Relaxed structures: CoVS3

Films of CoVS3 with (100) faces were cut to different thicknesses. Each has the bulk's composition, and bare surfaces. Indices refer to the conventional cell of the ordered crystal (P21/m). The in-plane lattice was held at the bulk's, and all atoms relaxed.

The (100) surface of CoVS3 (P21/m), 5.8 Å film, relaxed in r2SCAN:
10
Lattice="3.282 0 0 0 8.0319 0 0 0 18.6452" pbc="T T F"
S 0.821 2.774 6.57
S 0.821 6.427 7.693
Co 2.462 2.949 7.896
V 2.462 5.402 8.896
S 2.462 1.103 9.216
S 0.821 3.705 9.429
V 0.821 7.438 9.749
Co 0.821 1.859 10.749
S 2.462 6.413 10.952
S 2.462 2.034 12.075

The (100) surface of CoVS3 (P21/m), 5.8 Å film, relaxed in PBEsol:
10
Lattice="3.2283 0 0 0 7.7379 0 0 0 18.6452" pbc="T T F"
S 0.807 2.699 6.528
S 0.807 6.287 7.664
Co 2.421 2.837 7.852
V 2.421 5.202 8.865
S 2.421 1.079 9.261
S 0.807 3.553 9.385
V 0.807 7.168 9.78
Co 0.807 1.795 10.794
S 2.421 6.083 10.982
S 2.421 1.932 12.117

The (100) surface of CoVS3 (P21/m), 5.8 Å film, relaxed in r2SCAN+rVV10:
10
Lattice="3.2681 0 0 0 7.9607 0 0 0 18.6452" pbc="T T F"
S 0.817 2.74 6.562
S 0.817 6.392 7.682
Co 2.451 2.918 7.889
V 2.451 5.358 8.886
S 2.451 1.093 9.222
S 0.817 3.673 9.423
V 0.817 7.368 9.759
Co 0.817 1.847 10.756
S 2.451 6.334 10.963
S 2.451 2.025 12.083

The (100) surface of CoVS3 (P21/m), 11.6 Å film, relaxed in r2SCAN:
20
Lattice="3.282 0 0 0 8.0319 0 0 0 24.4688" pbc="T T F"
S 0.821 2.576 6.608
S 0.821 6.706 7.809
Co 2.462 2.899 7.91
V 2.462 5.491 8.825
S 0.821 3.769 9.33
S 2.462 1.189 9.48
V 0.821 7.503 10.043
Co 0.821 2.111 10.916
S 2.462 6.125 10.918
S 2.462 2.823 12.198
S 0.821 0.373 12.271
Co 2.462 1.085 13.553
S 0.821 5.103 13.551
V 2.462 3.725 14.426
S 0.821 2.007 14.989
S 2.462 7.459 15.138
V 0.821 5.737 15.644
Co 0.821 0.297 16.559
S 2.462 4.522 16.66
S 2.462 0.62 17.861

The (100) surface of CoVS3 (P21/m), 11.6 Å film, relaxed in PBEsol:
20
Lattice="3.2283 0 0 0 7.7379 0 0 0 24.4688" pbc="T T F"
S 0.807 2.515 6.575
S 0.807 6.597 7.799
Co 2.421 2.806 7.881
V 2.421 5.304 8.776
S 0.807 3.629 9.291
S 2.421 1.169 9.484
V 0.807 7.272 10.072
Co 0.807 2.058 10.91
S 2.421 5.816 10.9
S 2.421 2.751 12.198
S 0.807 0.328 12.271
Co 2.421 1.021 13.558
S 0.807 5.001 13.568
V 2.421 3.545 14.396
S 0.807 1.91 14.985
S 2.421 7.188 15.178
V 0.807 5.512 15.693
Co 0.807 0.273 16.588
S 2.421 4.22 16.67
S 2.421 0.564 17.893

The (100) surface of CoVS3 (P21/m), 11.6 Å film, relaxed in r2SCAN+rVV10:
20
Lattice="3.2681 0 0 0 7.9607 0 0 0 24.4688" pbc="T T F"
S 0.817 2.51 6.609
S 0.817 6.663 7.805
Co 2.451 2.849 7.911
V 2.451 5.433 8.817
S 0.817 3.723 9.323
S 2.451 1.166 9.489
V 0.817 7.421 10.052
Co 0.817 2.089 10.917
S 2.451 6.034 10.922
S 2.451 2.814 12.192
S 0.817 0.353 12.277
S 0.817 5.094 13.547
Co 2.451 1.078 13.552
V 2.451 3.707 14.417
S 0.817 2.001 14.98
S 2.451 7.405 15.146
V 0.817 5.695 15.652
Co 0.817 0.319 16.558
S 2.451 4.465 16.664
S 2.451 0.658 17.859

The (100) surface of CoVS3 (P21/m), 17.5 Å film, relaxed in r2SCAN:
30
Lattice="3.282 0 0 0 8.0319 0 0 0 30.2923" pbc="T T F"
S 0.821 2.564 6.653
S 0.821 6.705 7.856
Co 2.462 2.891 7.955
V 2.462 5.488 8.87
S 0.821 3.762 9.37
S 2.462 1.184 9.527
V 0.821 7.497 10.091
Co 0.821 2.106 10.959
S 2.462 6.122 10.963
S 2.462 2.833 12.224
S 0.821 0.369 12.334
Co 2.462 1.112 13.607
S 0.821 5.249 13.638
V 2.462 3.862 14.441
S 0.821 2.072 14.971
S 2.462 7.544 15.322
V 0.821 5.754 15.852
Co 0.821 0.472 16.685
S 2.462 4.367 16.654
S 2.462 1.216 17.958
S 0.821 6.783 18.068
S 0.821 3.494 19.33
Co 2.462 7.51 19.333
V 2.462 2.119 20.202
S 0.821 0.4 20.765
S 2.462 5.853 20.922
V 0.821 4.128 21.423
Co 0.821 6.725 22.337
S 2.462 2.911 22.436
S 2.462 7.051 23.64

The (100) surface of CoVS3 (P21/m), 17.5 Å film, relaxed in PBEsol:
30
Lattice="3.2283 0 0 0 7.7379 0 0 0 30.2923" pbc="T T F"
S 0.807 2.537 6.617
Co 2.421 2.833 7.921
S 0.807 6.628 7.857
V 2.421 5.336 8.831
S 0.807 3.659 9.329
S 2.421 1.197 9.532
V 0.807 7.303 10.131
Co 0.807 2.093 10.955
S 2.421 5.846 10.957
S 2.421 2.801 12.215
S 0.807 0.367 12.331
Co 2.421 1.098 13.618
S 0.807 5.128 13.636
V 2.421 3.68 14.426
S 0.807 1.986 14.985
S 2.421 7.278 15.307
V 0.807 5.584 15.866
Co 0.807 0.428 16.675
S 2.421 4.136 16.656
S 2.421 1.16 17.961
S 0.807 6.463 18.077
S 0.807 3.418 19.336
Co 2.421 7.171 19.337
V 2.421 1.961 20.161
S 0.807 0.329 20.761
S 2.421 5.605 20.964
V 0.807 3.928 21.461
S 2.421 2.636 22.436
Co 0.807 6.431 22.371
S 2.421 6.727 23.675

The (100) surface of CoVS3 (P21/m), 17.5 Å film, relaxed in r2SCAN+rVV10:
30
Lattice="3.2681 0 0 0 7.9607 0 0 0 30.2923" pbc="T T F"
S 0.817 2.491 6.661
S 0.817 6.654 7.859
Co 2.451 2.833 7.962
V 2.451 5.423 8.868
S 0.817 3.71 9.37
S 2.451 1.154 9.542
V 0.817 7.409 10.106
Co 0.817 2.076 10.966
S 2.451 6.024 10.972
S 2.451 2.815 12.226
S 0.817 0.34 12.345
Co 2.451 1.093 13.611
S 0.817 5.224 13.635
V 2.451 3.828 14.437
S 0.817 2.054 14.969
S 2.451 7.477 15.323
V 0.817 5.702 15.855
Co 0.817 0.477 16.681
S 2.451 4.307 16.658
S 2.451 1.23 17.948
S 0.817 6.716 18.067
S 0.817 3.507 19.32
Co 2.451 7.454 19.326
V 2.451 2.122 20.187
S 0.817 0.416 20.75
S 2.451 5.821 20.922
V 0.817 4.108 21.425
Co 0.817 6.697 22.331
S 2.451 2.877 22.434
S 2.451 7.04 23.632
